Relaxed structures: PtAuIn4

Biaxial strain was applied to PtAuIn4 in the (0001) plane. Positive strain is tensile. Indices refer to the conventional cell of the ordered crystal (R-3m). On the cubic axes of the simpler crystal in which Pt and Au aren't told apart, (0001) is of the type {111}. The atoms and the rest of the lattice relaxed, so that the only stress is the imposed one.

PtAuIn4 (R-3m), +0.75% biaxial strain in the (0001) plane, relaxed in PBEsol (VASP):
{"group": "R-3m", "cell": {"a": 4.59, "c": 22.177}, "sites": [["Au", "3b", 0, 0, 0.5], ["In", "6c", 0, 0, 0.1229], ["In", "6c", 0, 0, 0.3714], ["Pt", "3a", 0, 0, 0]]}

PtAuIn4 (R-3m), +1.5% biaxial strain in the (0001) plane, relaxed in PBEsol (VASP):
{"group": "R-3m", "cell": {"a": 4.624, "c": 22.012}, "sites": [["Au", "3b", 0, 0, 0.5], ["In", "6c", 0, 0, 0.1236], ["In", "6c", 0, 0, 0.3707], ["Pt", "3a", 0, 0, 0]]}

PtAuIn4 (R-3m), +2.25% biaxial strain in the (0001) plane, relaxed in PBEsol (VASP):
{"group": "R-3m", "cell": {"a": 4.658, "c": 21.855}, "sites": [["Au", "3b", 0, 0, 0.5], ["In", "6c", 0, 0, 0.1242], ["In", "6c", 0, 0, 0.37], ["Pt", "3a", 0, 0, 0]]}

PtAuIn4 (R-3m), +2.25% biaxial strain in the (0001) plane, other dimensions held, relaxed in PBEsol (VASP):
{"group": "R-3m", "cell": {"a": 4.658, "c": 22.366}, "sites": [["Au", "3b", 0, 0, 0.5], ["In", "6c", 0, 0, 0.1228], ["In", "6c", 0, 0, 0.3708], ["Pt", "3a", 0, 0, 0]]}
